Computed properties of Sn4SO2Se3Te2 (Pm)

Sn4SO2Se3Te2 was built from Sn4S3Se3Te2 (Pm; itself made from SnS2 by substitution) by replacing 66.7% of the S by O in an ordered pattern.

Method
r2SCAN+rVV10: meta-GGA DFT (VASP), gave the structure
rev-vdW-DF2: plane-wave DFT (VASP), relaxed for itself

Computing times, on virtual CPUs of a shared Intel Xeon server
Method | k-points | One run
r2SCAN+rVV10 (VASP) | 5×8×3 | 5.3 min on 8 CPUs
rev-vdW-DF2 (VASP) | 5×8×3 | 2.5 min on 8 CPUs
r2SCAN (VASP) | 5×8×3 | 7.4 min on 4 CPUs
One run is the wall time to compute the 12-atom cell from scratch, at fixed geometry with those k-points, plus any analysis of its bands, orbitals and charges, which differs between methods.

An atom moved by 1.4 Å as the cell relaxed, so its bonds may not be those that it was built with. A machine-learned potential finds that this structure, once disturbed, distorts and gains at least 12 meV per atom. The formation energy's elemental references include the S8 molecule. The density of states is a broadened average over interpolated bands, and can be 20% or more from the value at the Fermi level itself.

Properties
Formation energy (eV/atom): r2SCAN+rVV10 gives −0.536, rev-vdW-DF2 gives −0.502
Volume per atom (Å³): r2SCAN+rVV10 gives 26.31, rev-vdW-DF2 gives 26.07
Density of states within 0.4 eV of E_F (states/eV per atom): r2SCAN+rVV10 gives 0.18, rev-vdW-DF2 gives 0.24

It has no band gap in r2SCAN+rVV10.

Structure
The crystal is monoclinic, Pm (No. 6), with a = 6.121 Å, b = 3.743 Å, c = 13.782 Å, β = 90.2°. Its sites are S 1a (0.890, 0, 0.2285); O 1a (0.545, 0, 0.0687), 1a (0.383, 0, 0.5361); Se 1b (0.375, 1/2, 0.2482), 1b (0.047, 1/2, 0.0041), 1b (0.860, 1/2, 0.4426); Sn 1b (0.229, 1/2, 0.5918), 1a (0.229, 0, 0.1259), 1a (0.717, 0, 0.5598), 1b (0.705, 1/2, 0.1282); Te 1a (0.365, 0, 0.8245), 1b (0.656, 1/2, 0.7416).